Orthorhombic Ba5Zn4Cd2 from first principles

Ba5Zn4Cd2 was derived from Ba5Al6 (P-6m2) by replacing Al by Zn, then replacing 33.3% of the Zn by Cd in an ordered pattern.

How was it computed?
r2SCAN: meta-GGA DFT (our DFT code), gave the structure
HSE06: hybrid DFT (our DFT code), at the r2SCAN geometry
PBEsol: plane-wave DFT (our DFT code), relaxed for itself
HSEsol+SOC: hybrid DFT (our DFT code), at the r2SCAN geometry

Computing times, on virtual CPUs of a shared AMD EPYC server
Method | k-points | One run
r2SCAN (our DFT code) | 6×6×3 | 1.8 min on 1 CPU
r2SCAN (VASP) | 6×6×3 | not given
PBEsol (our DFT code) | 6×6×3 | 63 s on 1 CPU
HSE06 (our DFT code) | 6×6×3 | 66 s on 8 CPUs
HSEsol+SOC (our DFT code) | 6×6×3 | 5.2 min on 16 CPUs
One run is the wall time to compute the 11-atom cell from scratch, at fixed geometry with those k-points, plus any analysis of its bands, orbitals and charges, which differs between methods.

HSE06 tends to make a metal's bands too wide and its moments too large, so a GGA is often nearer to measurement. HSEsol+SOC tends to make a metal's bands too wide and its moments too large, so a GGA is often nearer to measurement. HSEsol is HSE06's screened hybrid on PBEsol in place of PBE. The density of states is a broadened average over interpolated bands, and can be 20% or more from the value at the Fermi level itself.

Where are the atoms?
Orthorhombic, Amm2 (No. 38), with a = 11.332 Å, b = 5.984 Å, c = 10.593 Å
Cd 2a (0, 0, 0.6722), 2b (1/2, 0, 0.1815)
Zn 4c (0.3334, 0, 0.9883), 4e (1/2, 0.225, 0.4144)
Ba 2a (0, 0, 0.0031), 4c (0.3303, 0, 0.6651), 4c (0.2008, 0, 0.3371)

What does the calculation predict?
Property | r2SCAN | HSE06 | PBEsol | HSEsol+SOC
Formation energy (eV/atom) | −0.218 | n/a | −0.189 | n/a
Volume per atom (Å³) | 32.65 | n/a | 30.66 | n/a
Density of states within 0.4 eV of E_F (states/eV per atom) | 0.82 | 0.72 | 0.85 | 0.72

It has no band gap in r2SCAN, and the states at the Fermi level are mainly Ba d and Zn p. It has none in HSE06 or HSEsol+SOC either. r2SCAN-L in the program VASP has no result, as it failed a test of convergence.

What is known of its stability?
At 0 K, the machine-learned potential PET-OMat-S finds a vibration that is very soft or unstable. Its r2SCAN energy of mixing from Ba5Zn6 and Ba5Cd6 in the P-6m2 structure is −4 meV/atom.